Crystal record: SnPb3Cl4I4 (P1)

SnPb3Cl4I4 was derived from PbClI (C2/m) by replacing 25% of the Pb by Sn in an ordered pattern.

Method
The geometry is from r2SCAN+rVV10 (our DFT code, 500 eV cutoff). Single-point runs followed with the hybrid HSE06 (VASP). Values from rVV10 (our DFT code) follow a separate relaxation.

Computing times, on virtual CPUs of a shared AMD EPYC server
Method | k-points | One run
r2SCAN+rVV10 (our DFT code) | 4×3×3 | 98 s on 2 CPUs
rVV10 (our DFT code) | 4×3×3 | 1.9 min on 1 CPU
GLLB-SC (GPAW) | 4×3×3 | not given
HSE06 (VASP) | 2×2×2 | not given
One run is the wall time to compute the 12-atom cell from scratch, at fixed geometry with those k-points, plus any analysis of its bands, orbitals and charges, which differs between methods.

Spin-orbit coupling is left out of the properties listed below, though the crystal holds I and Pb. The formation energy's elemental references include the I2 molecule.

Structure
data_SnPb3Cl4I4
_symmetry_space_group_name_H-M 'P1'
_symmetry_Int_Tables_number 1
_cell_length_a 6.266
_cell_length_b 8.925
_cell_length_c 9.292
_cell_angle_alpha 61.31
_cell_angle_beta 70.57
_cell_angle_gamma 70.15
loop_
_atom_site_label
_atom_site_fract_x
_atom_site_fract_y
_atom_site_fract_z
Cl1 0.7248 0.0982 0.4382
Cl2 0.2346 0.5999 0.428
Cl3 0.2578 0.9039 0.5729
Cl4 0.7743 0.3911 0.5719
I1 0.2521 0.3623 0.165
I2 0.7455 0.8591 0.1759
I3 0.752 0.6391 0.8313
I4 0.2542 0.1381 0.8348
Sn1 0.8028 0.0273 0.7266
Pb1 0.3128 0.5216 0.7415
Pb2 0.1967 0.9761 0.2577
Pb3 0.6923 0.4833 0.2561

Properties
Method | Band gap (eV) | Formation energy (eV/atom) | Volume per atom (Å³) | Bulk modulus (GPa)
r2SCAN+rVV10 | 2.64 | −1.145 | 34.97 | n/a
HSE06 | 3.09 | n/a | n/a | n/a
rVV10 | 2.22 | −1.130 | 35.74 | 22

In r2SCAN+rVV10 the gap is indirect; the valence edge is mainly I p and Cl p. GLLB-SC in the program GPAW disagrees on the band gap, giving 3.94 eV. HLE17 in the program VASP has no result, as it failed a test of convergence.

Stability
At 0 K, r2SCAN+rVV10 finds no imaginary vibration at the zone centre.